Crystal record: Ba2CdPb7 (P-4m2)

This crystal was derived from Ba2AgIn7 (P-4m2) by replacing Ag by Cd, then replacing In by Pb.

We optimised the atoms and lattice with plane-wave r2SCAN in VASP, keeping the symmetry. For comparison we relaxed it with PBEsol (GPAW), the machine-learned potential PET-OMat-S and mBEEF (VASP).

Computing times, on virtual CPUs of a shared Intel Xeon server
Method | k-points | One run
r2SCAN (VASP) | 7×7×3 | not given
r2SCAN (GPAW) | 7×7×3 | 11 min on 8 CPUs
PBEsol (GPAW) | 7×7×3 | 3 min on 4 CPUs
rSCAN (VASP) | 7×7×3 | not given
mBEEF (VASP) | 7×7×3 | not given
PET-OMat-S | n/a | under 1 s on 1 CPU
One run is the wall time to compute the 10-atom cell from scratch, at fixed geometry with those k-points, plus any analysis of its bands, orbitals and charges, which differs between methods.

mBEEF is a meta-GGA that was fitted to molecules, solids and adsorption together. The density of states is a broadened average over interpolated bands, and can be 20% or more from the value at the Fermi level itself.

Tetragonal, P-4m2 (No. 115), with a = 5.061 Å, c = 13.949 Å
Cd 1a (0, 0, 0)
Pb 1b (1/2, 1/2, 0), 1c (1/2, 1/2, 1/2), 1d (0, 0, 1/2), 2g (1/2, 0, 0.3524), 2g (1/2, 0, 0.1324)
Ba 2g (0, 1/2, 0.2343)

Property | Method and value
Formation energy (eV/atom) | r2SCAN gives −0.355, PBEsol gives −0.263, PET-OMat-S gives −0.259, mBEEF gives −0.395
Volume per atom (Å³) | r2SCAN gives 35.73, PBEsol gives 34.34, PET-OMat-S gives 36.92, mBEEF gives 35.60
Density of states at E_F (states/eV per atom) | r2SCAN gives 0.46, PBEsol gives 0.51, mBEEF gives 0.48

It has no band gap in r2SCAN.

At 0 K, PET-OMat-S finds a vibration that is very soft or unstable.